Relaxed structures from a DFT study of interstitial P in TiO2 (P42/mnm)

They can include metastable forms and reference structures, such as a clean host or a free molecule. Learned potentials proposed many of the starting structures, and made any amorphous part.

A periodic cell (O52PTi26, charge +4, net moment 1 μB), relaxed in DD-RSH-CAM:
79
Lattice="9.1927 0 -2.9531 0 4.5963 -8.8593 4.5963 9.1927 0" pbc="T T T"
O 8.268 5.417 -10.447
Ti 7.097 6.799 -10.35
O 10.061 8.269 -10.371
O 8.27 10.042 -10.319
O 10.12 12.815 -10.343
Ti 11.453 11.453 -10.249
O 1.299 6 -9.024
O 5.809 6.099 -8.983
O 10.597 6.011 -8.913
O 7.792 7.722 -8.86
O 3.368 7.773 -8.853
O 7.818 12.312 -8.859
Ti 4.65 4.406 -8.84
Ti 9.192 4.543 -8.847
Ti 9.231 9.147 -8.837
Ti 4.631 9.391 -8.803
O 10.565 10.54 -8.843
O 6.026 10.608 -8.847
O 12.345 12.301 -8.833
Ti 4.558 13.481 -8.759
O 3.651 5.445 -7.432
Ti 11.351 6.865 -7.439
Ti 2.357 6.964 -7.372
Ti 6.805 6.953 -7.414
O 10.056 8.272 -7.375
O 5.514 8.375 -7.364
O 12.882 10.029 -7.354
O 3.706 10.099 -7.352
O 8.294 10.052 -7.373
O 5.548 12.809 -7.442
O 5.461 3.687 -7.346
O 8.18 5.48 -7.346
Ti 6.961 11.443 -7.33
Ti 11.531 11.402 -7.318
Ti 9.045 4.63 -6.028
Ti 4.545 4.7 -5.985
O 3.156 7.776 -5.961
O 7.685 3.188 -5.908
O 5.942 6.029 -5.928
O 10.546 5.952 -5.916
O 7.749 7.766 -5.926
Ti 9.125 9.212 -5.878
Ti 4.662 9.255 -5.901
O 3.169 3.179 -5.841
O 6.016 10.608 -5.845
O 10.564 10.574 -5.842
O 3.649 5.529 -4.455
Ti 6.956 6.823 -4.486
O 8.526 1.123 -4.439
Ti 2.319 2.391 -4.383
Ti 6.627 2.465 -4.405
O 9.852 3.429 -4.414
O 5.454 3.802 -4.449
O 8.283 5.461 -4.431
Ti 11.359 6.781 -4.426
O 5.474 8.274 -4.44
O 10.071 8.252 -4.445
O 8.262 10.013 -4.396
O 0.915 3.639 -4.287
Ti 4.508 8.915 -3.053
O 7.7 3.192 -2.952
Ti 4.553 4.846 -3.001
O 10.554 5.915 -2.977
O 5.995 6.022 -2.966
O 7.794 7.72 -2.965
O 12.335 7.723 -2.963
O 3.13 7.75 -2.952
Ti 9.187 9.046 -3.004
O 5.802 1.506 -2.868
O 3.373 3.17 -2.943
Ti 9.096 4.646 -2.865
O 1.312 1.408 -2.773
O 3.702 0.671 -1.479
P 0.699 1.914 -1.469
Ti 4.141 2.419 -1.456
O 5.448 3.756 -1.471
O 3.691 5.538 -1.471
Ti 6.889 6.938 -1.476
O 5.438 8.219 -1.492

A periodic cell (O52PTi26, charge +3), relaxed in DD-RSH-CAM:
79
Lattice="9.1927 0 -2.9531 0 4.5963 -8.8593 4.5963 9.1927 0" pbc="T T T"
Ti 6.836 7.055 -10.35
O 10.076 12.892 -10.354
O 8.703 5.693 -10.348
O 10.166 8.31 -10.334
O 8.292 10.048 -10.335
Ti 11.375 11.445 -10.341
O 3.271 7.863 -9.071
Ti 4.636 4.645 -8.889
O 6.072 5.993 -8.921
Ti 9.222 9.129 -8.856
Ti 4.636 9.341 -8.925
O 10.575 10.582 -8.851
O 12.349 12.348 -8.912
O 7.825 12.402 -8.91
O 7.795 7.798 -8.841
O 5.993 10.689 -8.834
O 10.472 5.864 -8.69
Ti 9.016 4.43 -8.593
O 5.487 3.719 -7.401
O 1.111 4.094 -7.408
O 3.762 5.586 -7.413
P 1.14 5.723 -7.417
Ti 6.856 6.921 -7.392
Ti 11.477 6.881 -7.354
Ti 2.763 7.325 -7.405
O 5.446 8.281 -7.412
O 10.071 8.28 -7.387
O 3.653 10.019 -7.413
O 8.328 10.098 -7.4
O 12.918 10.126 -7.419
Ti 7.106 11.484 -7.43
O 8.223 5.42 -7.318
Ti 11.411 11.444 -7.343
Ti 4.686 9.309 -5.968
O 6.002 10.682 -5.988
O 3.22 3.213 -5.922
O 7.753 3.164 -5.891
Ti 4.636 4.634 -5.946
O 6.001 6.022 -5.904
O 10.58 5.972 -5.877
O 7.791 7.786 -5.94
Ti 9.186 9.126 -5.88
O 10.576 10.596 -5.924
Ti 9.154 4.552 -5.784
O 3.268 7.86 -5.735
Ti 2.347 2.296 -4.469
Ti 11.442 6.848 -4.486
O 5.534 8.348 -4.476
O 12.821 10.015 -4.519
Ti 6.865 2.317 -4.427
O 0.833 3.633 -4.376
O 5.484 3.71 -4.445
O 10.068 3.67 -4.416
O 3.707 5.487 -4.449
O 8.301 5.477 -4.409
Ti 6.894 6.902 -4.431
O 10.085 8.302 -4.436
O 8.307 10.084 -4.449
Ti 4.597 9.202 -3.111
O 1.423 1.391 -3.01
O 3.184 3.191 -2.992
O 7.799 3.184 -2.984
Ti 4.581 4.635 -3.03
O 6.021 6.01 -2.992
O 10.572 5.983 -2.967
O 3.154 7.763 -2.971
O 7.797 7.784 -2.959
Ti 9.213 9.221 -2.957
O 6.046 1.396 -2.914
Ti 9.196 4.581 -2.919
O 12.354 7.737 -2.921
Ti 2.293 2.271 -1.577
O 5.432 8.222 -1.581
O 3.721 0.901 -1.497
O 5.547 3.775 -1.504
O 3.735 5.533 -1.517
Ti 6.954 6.878 -1.526
Ti 4.436 9.004 -0.315
O 1.265 1.251 -0.218
